Relaxed structures: TiMo

In TiMo, every Mo atom was replaced by Ta, W or Re. Each began in the structure of TiMo, and the atoms and the lattice relaxed within its symmetry.

TiTa (Cmmm), relaxed in PBE (VASP):
{"group": "Cmmm", "cell": {"a": 3.277, "b": 4.643, "c": 4.646}, "sites": [["Ta", "2a", 0, 0, 0], ["Ti", "2c", 0, 0.5, 0.5]]}

TiRe (Cmmm), relaxed in PBE (VASP):
{"group": "Cmmm", "cell": {"a": 3.102, "b": 4.557, "c": 4.307}, "sites": [["Re", "2a", 0, 0, 0], ["Ti", "2c", 0, 0.5, 0.5]]}

TiTa (Cmmm), held on the lattice of TiMo, relaxed in PBE (VASP):
{"group": "Cmmm", "cell": {"a": 3.178, "b": 4.667, "c": 4.3}, "sites": [["Ta", "2a", 0, 0, 0], ["Ti", "2c", 0, 0.5, 0.5]]}
